Computed properties of Pb4C3Ge (P-43m)

Pb4C3Ge was modelled from Si4C3Ge (P-43m; itself made from SiC by substitution) by replacing Si by Pb.

How was it computed?
Structure relaxed by PBE in the program GPAW. Relaxed separately: the machine-learned potential SevenNet-0.

Computing times, on virtual CPUs of a shared server
Method | k-points | One run
PBE (GPAW) | 7×7×7 | 92 s on 2 CPUs
r2SCAN+rVV10 (VASP) | 7×7×7 | not given
SevenNet-0 | n/a | under 1 s on 1 CPU
One run is the wall time to compute the 8-atom cell from scratch, at fixed geometry with those k-points, plus any analysis of its bands, orbitals and charges, which differs between methods.

The density of states is a broadened average over interpolated bands, and can be 20% or more from the value at the Fermi level itself. The formation energy's elemental references include diamond-cubic C.

What does the calculation predict?
Property | Method and value
Formation energy (eV/atom) | PBE gives 1.250, SevenNet-0 gives 1.375
Volume per atom (Å³) | PBE gives 22.30, SevenNet-0 gives 22.55
Bulk modulus (GPa) | SevenNet-0 gives 69
Density of states at E_F (states/eV per atom) | PBE gives 0.19
Shear modulus (GPa) | SevenNet-0 gives 14
Highest phonon at Γ (cm⁻¹) | SevenNet-0 gives 385

It has no band gap in PBE, and the states at the Fermi level are mainly C p and Pb p. Local-orbital LDA in the program CP2K disagrees on the shear modulus, giving 52 GPa.

What is known of its stability?
At 0 K, local-orbital LDA in the program CP2K finds no imaginary vibration at the zone centre. In PBE it is unstable against its elements.

Where are the atoms?
The crystal is cubic (P-43m). Its primitive cell in fractional coordinates:
a, b, c = 5.629, 5.629, 5.629 Å; α, β, γ = 90°, 90°, 90°
C 0 0.5 0
C 0.5 0 0
C 0 0 0.5
Pb 0.232 0.232 0.768
Pb 0.768 0.768 0.768
Pb 0.232 0.768 0.232
Pb 0.768 0.232 0.232
Ge 0.5 0.5 0.5